Relaxed structures: CaLaPdAu

Films of CaLaPdAu with (110) faces were cut to different thicknesses. Each has the bulk's composition, and bare surfaces. The in-plane lattice was held at the bulk's, and all atoms relaxed.

CaLaPdAu (F-43m), relaxed in PBEsol:
{"group": "F-43m", "cell": {"a": 7.206}, "sites": [["Au", "4d", 0.25, 0.25, 0.75], ["Ca", "4a", 0, 0, 0], ["La", "4b", 0, 0, 0.5], ["Pd", "4c", 0.25, 0.25, 0.25]]}

CaLaPdAu (F-43m), relaxed in r2SCAN+SOC:
{"group": "F-43m", "cell": {"a": 7.284}, "sites": [["Au", "4d", 0.25, 0.25, 0.75], ["Ca", "4a", 0, 0, 0], ["La", "4b", 0, 0, 0.5], ["Pd", "4c", 0.25, 0.25, 0.25]]}

The (110) surface of CaLaPdAu (F-43m), 5.1 Å film, relaxed in r2SCAN:
8
Lattice="7.2946 0 0 0 5.158 0 0 0 15.5474" pbc="T T F"
Ca 3.665 2.579 6.346
La 0.009 2.579 6.455
Au 1.813 0 6.784
Pd 5.455 0 6.983
Pd 1.808 2.579 8.564
Au 5.46 2.579 8.763
La 3.656 0 9.093
Ca 0.018 0 9.202

The (110) surface of CaLaPdAu (F-43m), 5.1 Å film, relaxed in PBEsol:
8
Lattice="7.2058 0 0 0 5.0953 0 0 0 15.5474" pbc="T T F"
Ca 3.617 2.548 6.336
La 0.005 2.548 6.456
Au 1.771 0 6.816
Pd 5.416 0 6.997
Pd 1.813 2.548 8.551
Au 5.374 2.548 8.732
La 3.608 0 9.092
Ca 0.014 0 9.212

The (110) surface of CaLaPdAu (F-43m), 5.1 Å film, relaxed in r2SCAN+SOC:
8
Lattice="7.2841 0 0 0 5.1507 0 0 0 15.5474" pbc="T T F"
Ca 3.655 2.575 6.345
La 0.013 2.575 6.448
Au 1.805 0 6.803
Pd 5.453 0 6.982
Pd 1.811 2.575 8.565
Au 5.447 2.575 8.744
La 3.655 0 9.1
Ca 0.013 0 9.203

The (110) surface of CaLaPdAu (F-43m), 7.6 Å film, relaxed in r2SCAN:
12
Lattice="7.2946 0 0 0 5.158 0 0 0 18.0949" pbc="T T F"
Ca 3.649 2.579 6.416
La 7.276 2.579 6.481
Au 1.829 0 6.629
Pd 5.465 0 6.766
Ca 0.028 0 9.047
La 3.678 0 9.047
Pd 1.712 2.579 9.047
Au 5.559 2.579 9.047
Pd 5.465 0 11.329
Au 1.829 0 11.466
La 7.276 2.579 11.614
Ca 3.649 2.579 11.679

The (110) surface of CaLaPdAu (F-43m), 7.6 Å film, relaxed in PBEsol:
12
Lattice="7.2058 0 0 0 5.0953 0 0 0 18.0949" pbc="T T F"
Ca 3.606 2.548 6.433
La 7.187 2.548 6.509
Au 1.8 0 6.66
Pd 5.408 0 6.793
Ca 0.026 0 9.047
La 3.628 0 9.047
Pd 1.696 2.548 9.047
Au 5.486 2.548 9.047
Pd 5.408 0 11.302
Au 1.8 0 11.434
La 7.187 2.548 11.586
Ca 3.606 2.548 11.662

The (110) surface of CaLaPdAu (F-43m), 7.6 Å film, relaxed in r2SCAN+SOC:
12
Lattice="7.2841 0 0 0 5.1507 0 0 0 18.0949" pbc="T T F"
Ca 3.639 2.575 6.424
La 7.267 2.575 6.48
Au 1.822 0 6.647
Pd 5.46 0 6.763
Ca 0.026 0 9.047
La 3.675 0 9.047
Pd 1.712 2.575 9.047
Au 5.555 2.575 9.047
Pd 5.46 0 11.332
Au 1.822 0 11.448
La 7.267 2.575 11.615
Ca 3.639 2.575 11.671

The (110) surface of CaLaPdAu (F-43m), 10.2 Å film, relaxed in r2SCAN:
16
Lattice="7.2946 0 0 0 5.158 0 0 0 20.6423" pbc="T T F"
Ca 3.654 2.579 6.36
La 7.294 2.579 6.364
Au 1.806 0 6.687
Pd 5.478 0 6.865
Pd 1.757 2.579 8.698
Au 5.518 2.579 8.828
Ca 0.019 0 9.096
La 3.654 0 9.084
Ca 3.666 2.579 11.546
La 0.006 2.579 11.558
Au 1.87 0 11.815
Pd 5.404 0 11.944
Pd 1.831 2.579 13.778
Au 5.453 2.579 13.955
Ca 0.006 0 14.282
La 3.646 0 14.278

The (110) surface of CaLaPdAu (F-43m), 10.2 Å film, relaxed in PBEsol:
16
Lattice="7.2058 0 0 0 5.0953 0 0 0 20.6423" pbc="T T F"
Ca 3.607 2.548 6.387
La 7.204 2.548 6.397
Au 1.77 0 6.745
Pd 5.428 0 6.91
Pd 1.744 2.548 8.711
Au 5.447 2.548 8.823
Ca 0.017 0 9.13
La 3.607 0 9.106
La 0.004 2.548 11.536
Ca 3.619 2.548 11.512
Au 1.844 0 11.819
Pd 5.347 0 11.932
Pd 1.825 2.548 13.733
Au 5.373 2.548 13.897
La 3.601 0 14.246
Ca 0.004 0 14.256

The (110) surface of CaLaPdAu (F-43m), 10.2 Å film, relaxed in r2SCAN+SOC:
16
Lattice="7.2841 0 0 0 5.1507 0 0 0 20.6423" pbc="T T F"
La 0 2.575 6.362
Ca 3.646 2.575 6.368
Au 1.799 0 6.707
Pd 5.473 0 6.868
Pd 1.75 2.575 8.692
Au 5.515 2.575 8.819
Ca 0.017 0 9.102
La 3.651 0 9.091
Ca 3.659 2.575 11.54
La 0.009 2.575 11.551
Au 1.873 0 11.824
Pd 5.392 0 11.95
Pd 1.831 2.575 13.774
Au 5.441 2.575 13.936
Ca 0.004 0 14.274
La 3.643 0 14.28

The (110) surface of CaLaPdAu (F-43m), 12.7 Å film, relaxed in r2SCAN:
20
Lattice="7.2946 0 0 0 5.158 0 0 0 23.1898" pbc="T T F"
Ca 3.646 2.579 6.366
La 7.286 2.579 6.37
Au 1.774 0 6.636
Pd 5.516 0 6.796
Pd 1.732 2.579 8.769
Au 5.543 2.579 8.881
La 3.672 0 8.998
Ca 0.022 0 9.073
Au 1.871 0 11.595
Pd 5.415 0 11.595
Ca 3.65 2.579 11.595
La 7.273 2.579 11.595
Ca 0.022 0 14.116
La 3.672 0 14.192
Au 5.543 2.579 14.308
Pd 1.732 2.579 14.42
Pd 5.516 0 16.394
Au 1.774 0 16.554
Ca 3.646 2.579 16.824
La 7.286 2.579 16.82

The (110) surface of CaLaPdAu (F-43m), 12.7 Å film, relaxed in PBEsol:
20
Lattice="7.2058 0 0 0 5.0953 0 0 0 23.1898" pbc="T T F"
Ca 3.6 2.548 6.412
La 7.195 2.548 6.419
Au 1.735 0 6.709
Pd 5.471 0 6.854
Pd 1.717 2.548 8.8
Au 5.475 2.548 8.899
La 3.626 0 9.032
Ca 0.02 0 9.117
Au 1.849 0 11.595
Pd 5.349 0 11.595
Ca 3.605 2.548 11.595
La 7.183 2.548 11.595
Ca 0.02 0 14.073
La 3.626 0 14.158
Au 5.475 2.548 14.291
Pd 1.717 2.548 14.39
Pd 5.471 0 16.336
Au 1.735 0 16.481
Ca 3.6 2.548 16.777
La 7.195 2.548 16.771

The (110) surface of CaLaPdAu (F-43m), 12.7 Å film, relaxed in r2SCAN+SOC:
20
Lattice="7.2841 0 0 0 5.1507 0 0 0 23.1898" pbc="T T F"
Ca 3.639 2.575 6.376
La 7.277 2.575 6.37
Au 1.771 0 6.658
Pd 5.508 0 6.799
Pd 1.723 2.575 8.767
Au 5.543 2.575 8.874
La 3.669 0 9.008
Ca 0.02 0 9.081
Au 1.874 0 11.595
Pd 5.401 0 11.595
Ca 3.644 2.575 11.595
La 7.263 2.575 11.595
Ca 0.02 0 14.109
La 3.669 0 14.182
Au 5.543 2.575 14.315
Pd 1.723 2.575 14.423
Pd 5.508 0 16.39
Au 1.771 0 16.531
Ca 3.639 2.575 16.814
La 7.277 2.575 16.82
